Relaxed structures: CaTiO3

In CaTiO3, a fraction x of the Ca atoms was replaced by Sr. Every composition used one cell of 10 atoms with 2 of these sites, and the atoms and the lattice relaxed.

CaTiO3 (R-3), relaxed in MS-B86bl (VASP):
{"group": "R-3", "cell": {"a": 5.336, "c": 15.253}, "sites": [["Ca", "6c", 0, 0, 0.1362], ["O", "18f", 0.0104, 0.6099, 0.9259], ["Ti", "6c", 0, 0, 0.3481]]}

SrCaTi2O6 (R3), relaxed in r2SCAN (our DFT code):
{"group": "R3", "cell": {"a": 5.332, "c": 15.367}, "sites": [["Ca", "3a", 0, 0, 0.8623], ["O", "9b", 0.0072, 0.3886, 0.928], ["O", "9b", 0.099, 0.7564, 0.4088], ["Sr", "3a", 0, 0, 0.1281], ["Ti", "3a", 0, 0, 0.348], ["Ti", "3a", 0, 0, 0.6511]]}

SrCaTi2O6 (R3), relaxed in PBEsol (our DFT code):
{"group": "R3", "cell": {"a": 5.31, "c": 15.253}, "sites": [["Ca", "3a", 0, 0, 0.1372], ["O", "9b", 0.0099, 0.5768, 0.924], ["O", "9b", 0.057, 0.3416, 0.4059], ["Sr", "3a", 0, 0, 0.8722], ["Ti", "3a", 0, 0, 0.3488], ["Ti", "3a", 0, 0, 0.6522]]}

SrCaTi2O6 (R3), relaxed in MS-B86bl (VASP):
{"group": "R3", "cell": {"a": 5.38, "c": 15.615}, "sites": [["Ca", "3a", 0, 0, 0.1372], ["O", "9b", 0.0094, 0.579, 0.9253], ["O", "9b", 0.0573, 0.3415, 0.4045], ["Sr", "3a", 0, 0, 0.8724], ["Ti", "3a", 0, 0, 0.3466], ["Ti", "3a", 0, 0, 0.6544]]}

SrCaTi2O6 (R3), relaxed in r2SCAN+D3(BJ)-ATM (our DFT code):
{"group": "R3", "cell": {"a": 5.321, "c": 15.307}, "sites": [["Ca", "3a", 0, 0, 0.1376], ["O", "9b", 0.0093, 0.5764, 0.9242], ["O", "9b", 0.0555, 0.3409, 0.4055], ["Sr", "3a", 0, 0, 0.8721], ["Ti", "3a", 0, 0, 0.3488], ["Ti", "3a", 0, 0, 0.6522]]}

SrTiO3 (R-3), relaxed in r2SCAN (our DFT code):
{"group": "R-3", "cell": {"a": 5.378, "c": 15.839}, "sites": [["O", "18f", 0.007, 0.5871, 0.9276], ["Sr", "6c", 0, 0, 0.1311], ["Ti", "6c", 0, 0, 0.3468]]}

SrTiO3 (R-3), relaxed in MS-B86bl (VASP):
{"group": "R-3", "cell": {"a": 5.425, "c": 16.075}, "sites": [["O", "18f", 0.0075, 0.4185, 0.9285], ["Sr", "6c", 0, 0, 0.1302], ["Ti", "6c", 0, 0, 0.3445]]}

SrTiO3 (R-3), relaxed in r2SCAN+D3(BJ)-ATM (our DFT code):
{"group": "R-3", "cell": {"a": 5.367, "c": 15.776}, "sites": [["O", "18f", 0.0072, 0.5866, 0.9274], ["Sr", "6c", 0, 0, 0.1309], ["Ti", "6c", 0, 0, 0.3467]]}
